Relaxed structures: Au3Cu2Zn3

In Au3Cu2Zn3, one Au atom in 9 was replaced by Ga or Pd. All runs used one cell of 24 atoms, in which the atoms and the lattice relaxed.

Au3Cu2Zn3 (P-62m), relaxed in r2SCAN (doubtful: the k-mesh, or the interpolation on it, may be too coarse):
{"group": "P-62m", "cell": {"a": 7.128, "c": 2.783}, "sites": [["Au", "3g", 0, 0.3445, 0.5], ["Cu", "2c", "1/3", "2/3", 0], ["Zn", "3f", 0, 0.7084, 0]]}

Au3Cu2Zn3 (P-62m), relaxed in PBEsol (doubtful: the k-mesh, or the interpolation on it, may be too coarse):
{"group": "P-62m", "cell": {"a": 7.089, "c": 2.763}, "sites": [["Au", "3g", 0, 0.3468, 0.5], ["Cu", "2c", "1/3", "2/3", 0], ["Zn", "3f", 0, 0.7099, 0]]}

Au3Cu2Zn3 (P-62m), relaxed in r2SCAN+SOC (doubtful: the k-mesh, or the interpolation on it, may be too coarse):
{"group": "P-62m", "cell": {"a": 7.123, "c": 2.771}, "sites": [["Au", "3g", 0, 0.655, 0.5], ["Cu", "2c", "1/3", "2/3", 0], ["Zn", "3f", 0, 0.2909, 0]]}

Au3Cu2Zn3 (P-62m), relaxed in HSE06 (doubtful: the k-mesh, or the interpolation on it, may be too coarse):
{"group": "P-62m", "cell": {"a": 7.193, "c": 2.797}, "sites": [["Au", "3g", 0, 0.6529, 0.5], ["Cu", "2c", "1/3", "2/3", 0], ["Zn", "3f", 0, 0.2876, 0]]}

Ga substituting for Au in Au3Cu2Zn3 (P-62m), 1 in 9, relaxed in r2SCAN:
{"group": "Amm2", "cell": {"a": 8.466, "b": 12.148, "c": 7.086}, "sites": [["Au", "4c", 0.1726, 0, 0.3423], ["Au", "4e", 0.5, 0.1724, 0.8284], ["Au", "8f", 0.1668, 0.1774, 0.8243], ["Cu", "4d", 0, 0.1636, 0.4982], ["Cu", "8f", 0.3405, 0.1625, 0.4988], ["Ga", "2b", 0.5, 0, 0.3613], ["Zn", "2a", 0, 0, 0.7151], ["Zn", "4c", 0.3295, 0, 0.7211], ["Zn", "4d", 0, 0.1419, 0.1413], ["Zn", "8f", 0.3361, 0.1448, 0.1422]]}

Ga substituting for Au in Au3Cu2Zn3 (P-62m), 1 in 9, relaxed in PBEsol:
{"group": "Amm2", "cell": {"a": 8.426, "b": 12.074, "c": 7.035}, "sites": [["Au", "4c", 0.3277, 0, 0.3449], ["Au", "4d", 0, 0.1746, 0.8263], ["Au", "8f", 0.3333, 0.1791, 0.8223], ["Cu", "4e", 0.5, 0.1635, 0.498], ["Cu", "8f", 0.1603, 0.1623, 0.4989], ["Ga", "2a", 0, 0, 0.3658], ["Zn", "2b", 0.5, 0, 0.7174], ["Zn", "4c", 0.1706, 0, 0.727], ["Zn", "4e", 0.5, 0.1406, 0.1393], ["Zn", "8f", 0.1643, 0.1434, 0.1403]]}

Ga substituting for Au in Au3Cu2Zn3 (P-62m), 1 in 9, relaxed in r2SCAN+SOC:
{"group": "Amm2", "cell": {"a": 8.432, "b": 12.158, "c": 7.075}, "sites": [["Au", "4c", 0.3272, 0, 0.3424], ["Au", "4d", 0, 0.1728, 0.8283], ["Au", "8f", 0.3333, 0.1773, 0.8239], ["Cu", "4e", 0.5, 0.1637, 0.4979], ["Cu", "8f", 0.1601, 0.1625, 0.4988], ["Ga", "2a", 0, 0, 0.3622], ["Zn", "2b", 0.5, 0, 0.7147], ["Zn", "4c", 0.1702, 0, 0.7229], ["Zn", "4e", 0.5, 0.1415, 0.1409], ["Zn", "8f", 0.1646, 0.1448, 0.1419]]}

Ga substituting for Au in Au3Cu2Zn3 (P-62m), 1 in 9, relaxed in HSE06:
{"group": "Amm2", "cell": {"a": 8.535, "b": 12.25, "c": 7.134}, "sites": [["Au", "4c", 0.3276, 0, 0.3433], ["Au", "4d", 0, 0.1756, 0.8259], ["Au", "8f", 0.3334, 0.1792, 0.8219], ["Cu", "4e", 0.5, 0.163, 0.4975], ["Cu", "8f", 0.1608, 0.1617, 0.499], ["Ga", "2a", 0, 0, 0.3665], ["Zn", "2b", 0.5, 0, 0.7207], ["Zn", "4c", 0.1697, 0, 0.7314], ["Zn", "4e", 0.5, 0.14, 0.1383], ["Zn", "8f", 0.1644, 0.1434, 0.1391]]}

Pd substituting for Au in Au3Cu2Zn3 (P-62m), 1 in 9, relaxed in r2SCAN (doubtful: the k-mesh, or the interpolation on it, may be too coarse):
{"group": "Amm2", "cell": {"a": 8.372, "b": 12.256, "c": 7.099}, "sites": [["Au", "4c", 0.3321, 0, 0.3488], ["Au", "4d", 0, 0.1724, 0.8242], ["Au", "8f", 0.3329, 0.1709, 0.8296], ["Cu", "4e", 0.5, 0.1681, 0.5018], ["Cu", "8f", 0.1667, 0.17, 0.4992], ["Pd", "2a", 0, 0, 0.3573], ["Zn", "2b", 0.5, 0, 0.7073], ["Zn", "4c", 0.1653, 0, 0.6958], ["Zn", "4e", 0.5, 0.1445, 0.148], ["Zn", "8f", 0.161, 0.1379, 0.1458]]}

Pd substituting for Au in Au3Cu2Zn3 (P-62m), 1 in 9, relaxed in PBEsol (doubtful: the k-mesh, or the interpolation on it, may be too coarse):
{"group": "Amm2", "cell": {"a": 8.323, "b": 12.178, "c": 7.058}, "sites": [["Au", "4c", 0.3321, 0, 0.3522], ["Au", "4d", 0, 0.1737, 0.8234], ["Au", "8f", 0.3329, 0.1728, 0.8274], ["Cu", "4e", 0.5, 0.168, 0.5015], ["Cu", "8f", 0.1663, 0.1697, 0.4992], ["Pd", "2a", 0, 0, 0.3588], ["Zn", "2b", 0.5, 0, 0.7104], ["Zn", "4c", 0.1652, 0, 0.6996], ["Zn", "4e", 0.5, 0.1431, 0.1462], ["Zn", "8f", 0.1616, 0.1371, 0.1446]]}

Pd substituting for Au in Au3Cu2Zn3 (P-62m), 1 in 9, relaxed in r2SCAN+SOC (doubtful: the k-mesh, or the interpolation on it, may be too coarse):
{"group": "Amm2", "cell": {"a": 8.346, "b": 12.248, "c": 7.093}, "sites": [["Au", "4c", 0.1678, 0, 0.3496], ["Au", "4e", 0.5, 0.1726, 0.8243], ["Au", "8f", 0.167, 0.1711, 0.8292], ["Cu", "4d", 0, 0.1682, 0.5016], ["Cu", "8f", 0.3332, 0.1699, 0.4992], ["Pd", "2b", 0.5, 0, 0.3568], ["Zn", "2a", 0, 0, 0.7078], ["Zn", "4c", 0.3348, 0, 0.6971], ["Zn", "4d", 0, 0.144, 0.1474], ["Zn", "8f", 0.3384, 0.1378, 0.1455]]}

Pd substituting for Au in Au3Cu2Zn3 (P-62m), 1 in 9, relaxed in HSE06 (doubtful: the k-mesh, or the interpolation on it, may be too coarse):
{"group": "Amm2", "cell": {"a": 8.437, "b": 12.352, "c": 7.154}, "sites": [["Au", "4c", 0.3325, 0, 0.3541], ["Au", "4d", 0, 0.1736, 0.8234], ["Au", "8f", 0.3329, 0.1728, 0.8274], ["Cu", "4e", 0.5, 0.1684, 0.5017], ["Cu", "8f", 0.1661, 0.1702, 0.4992], ["Pd", "2a", 0, 0, 0.359], ["Zn", "2b", 0.5, 0, 0.713], ["Zn", "4c", 0.1651, 0, 0.7], ["Zn", "4e", 0.5, 0.1411, 0.145], ["Zn", "8f", 0.1618, 0.1344, 0.1433]]}
